Relaxed structures: BeZnSi2Sb3P

In BeZnSi2Sb3P, every Si atom was replaced by Ge, Sn or Pb. Each began in the structure of BeZnSi2Sb3P, and the atoms and the lattice relaxed within its symmetry.

BeZnSi2Sb3P (P1), relaxed in r2SCAN:
8
Lattice="-2.8987 2.8384 5.698 2.8667 -2.899 5.7125 2.908 2.9082 -5.7287" pbc="T T T"
P 4.335 1.383 -1.387
Sb 1.387 1.369 1.355
Si 0.124 2.969 2.912
Zn 2.751 -0.152 2.953
Sb -1.46 1.477 4.316
Be 2.732 -2.763 5.607
Si 0.107 -0.144 5.638
Sb 1.503 1.475 7.07

BeZnGe2Sb3P (P1), relaxed in PBEsol:
8
Lattice="-2.9122 2.8596 5.7783 2.8778 -2.9032 5.7833 2.9238 2.9148 -5.8008" pbc="T T T"
P 4.425 1.385 -1.405
Sb 1.385 1.3 1.369
Ge 0.125 2.979 2.939
Zn 2.765 -0.153 3.005
Sb -1.531 1.497 4.377
Be 2.742 -2.764 5.663
Ge 0.105 -0.129 5.731
Sb 1.512 1.573 7.166

BeZnSn2Sb3P (P1), relaxed in PBEsol:
8
Lattice="-3.0022 2.9848 6.0188 2.9698 -2.9774 5.9994 3.0176 2.9928 -6.016" pbc="T T T"
Sb 1.29 4.567 -1.455
Sb 1.426 1.21 1.424
Zn 2.875 -0.147 3.125
Sn 0.129 3.074 3.056
P 1.68 -1.562 4.564
Be 2.842 -2.827 5.873
Sn 0.103 -0.086 5.973
Sb 1.565 1.798 7.455

BeZnPb2Sb3P (P1), relaxed in PBEsol:
8
Lattice="-3.0326 3.0185 6.1243 3.005 -3.0215 6.1127 3.0527 3.0417 -6.127" pbc="T T T"
Sb 1.238 4.644 -1.481
Sb 1.442 1.102 1.433
Pb 0.138 3.09 3.083
Zn 2.912 -0.159 3.21
P 1.76 -1.585 4.643
Be 2.86 -2.852 5.951
Pb 0.103 -0.076 6.12
Sb 1.614 1.929 7.602

BeZnGe2Sb3P (P1), held on the lattice of BeZnSi2Sb3P, relaxed in r2SCAN:
8
Lattice="-2.8991 2.8386 5.6979 2.8669 -2.8993 5.7123 2.908 2.9081 -5.7286" pbc="T T T"
P 4.397 1.379 -1.387
Sb 1.38 1.302 1.35
Ge 0.122 2.961 2.898
Zn 2.752 -0.155 2.963
Sb -1.516 1.482 4.317
Be 2.733 -2.762 5.596
Ge 0.104 -0.137 5.655
Sb 1.506 1.543 7.071

BeZnGe2Sb3P (P1), held on the lattice of BeZnSi2Sb3P, relaxed in PBEsol:
8
Lattice="-2.882 2.8189 5.6693 2.8499 -2.8844 5.6862 2.8917 2.8942 -5.7025" pbc="T T T"
P 4.383 1.368 -1.378
Sb 1.37 1.278 1.338
Ge 0.122 2.943 2.879
Zn 2.732 -0.158 2.955
Sb -1.517 1.474 4.298
Be 2.717 -2.75 5.565
Ge 0.105 -0.138 5.631
Sb 1.501 1.551 7.035
